Relaxed structures: ScTaO4

In ScTaO4, every Sc atom was replaced by Al, Ti or Y. Each began in the structure of ScTaO4, and the atoms and the lattice relaxed within its symmetry.

TiTaO4 (P-4m2), spin-polarized, unstable to distortion according to a learned potential, relaxed in LDA (VASP):
{"group": "P-4m2", "cell": {"a": 3.436, "c": 4.965}, "sites": [["O", "2g", 0, 0.5, 0.1977], ["O", "2g", 0, 0.5, 0.6919], ["Ta", "1c", 0.5, 0.5, 0.5], ["Ti", "1a", 0, 0, 0]]}

TiTaO4 (P-4m2), held on the lattice of ScTaO4, spin-polarized, relaxed in LDA (VASP):
{"group": "P-4m2", "cell": {"a": 3.462, "c": 5.078}, "sites": [["O", "2g", 0, 0.5, 0.1906], ["O", "2g", 0, 0.5, 0.6821], ["Ta", "1c", 0.5, 0.5, 0.5], ["Ti", "1a", 0, 0, 0]]}
